AgLi2InF6 (R3)

This crystal was built from NaLi2InF6 (R3) by replacing Na by Ag.

The geometry is from r2SCAN (VASP, 520 eV cutoff) under symmetry constraints. Single-point runs followed with G0W0@r2SCAN (VASP). Values from PBEsol (VASP) follow a separate relaxation.

Computing times, on virtual CPUs of a shared AMD EPYC server
Method | k-points | One run
r2SCAN (VASP) | 8×8×8 | 3.7 min on 8 CPUs
PBEsol (VASP) | 8×8×8 | 3.7 min on 4 CPUs
G0W0@r2SCAN (VASP) | 3×3×3 | 10 min on 16 CPUs
evGW0@r2SCAN (VASP) | 3×3×3 | 14 min on 16 CPUs
G0W0+BSE (VASP) | 4×4×4 | 3.5 min on 16 CPUs
One run is the wall time to compute the 10-atom cell from scratch, at fixed geometry with those k-points, plus any analysis of its bands, orbitals and charges, which differs between methods. The time of a method with +BSE in its name includes its semilocal bands and screening, but not the run whose gap it borrows.

The G0W0@r2SCAN gap is rough, as its basis and k-mesh aren't fully converged.

The crystal is trigonal (R3). Its primitive cell in POSCAR format:
AgLi2InF6
1.0
2.6899 1.553 4.7518
-2.6899 1.553 4.7518
0 -3.106 4.7518
Li F Ag In
2 6 1 1
Direct
0.7909 0.7909 0.7909
0.2852 0.2852 0.2852
0.5481 0.9083 0.2028
0.9083 0.2028 0.5481
0.2028 0.5481 0.9083
0.4737 0.0729 0.6324
0.0729 0.6324 0.4737
0.6324 0.4737 0.0729
0.0188 0.0188 0.0188
0.4943 0.4943 0.4943

At 0 K, the machine-learned potential SevenNet-0 finds a vibration that is very soft or unstable.

Band gap (eV): r2SCAN gives 2.36, G0W0@r2SCAN gives 5.43, PBEsol gives 1.75
Formation energy (eV/atom): r2SCAN gives −2.622, PBEsol gives −2.350
Volume per atom (Å³): r2SCAN gives 11.91, PBEsol gives 12.09
Harmonic-mean electron mass (m_e): r2SCAN gives 0.560

In r2SCAN the gap is indirect; the valence edge is mainly Ag d. The self-consistent evGW0@r2SCAN in the program VASP gives a band gap of 5.84 eV. The machine-learned potential SevenNet-0 disagrees on the volume per atom, giving 13.21 Å³. The hybrid HSE06 in the program VASP has no result, as it relaxes the crystal to another structure. Excitons were added by the Bethe-Salpeter equation (G0W0+BSE, in VASP), on r2SCAN bands moved rigidly to the gap of G0W0@r2SCAN. In tests, such excitons' binding energies lay 10 to 90% above those of published calculations. The ions are held still. In a polar crystal their screening weakens the real binding, at times severalfold if it is well under 1 eV. The equation's k-mesh and limited bands can put its refractive index 5% off, or 10% near the absorption edge. Too narrow a borrowed gap puts the excitons too low by as much, and an index too high. In G0W0+BSE, the lowest direct exciton's binding energy is 1.63 eV and the mean refractive index at 589 nm is 1.53. The binding energy counts from the smallest direct gap, and that exciton is dark or weak.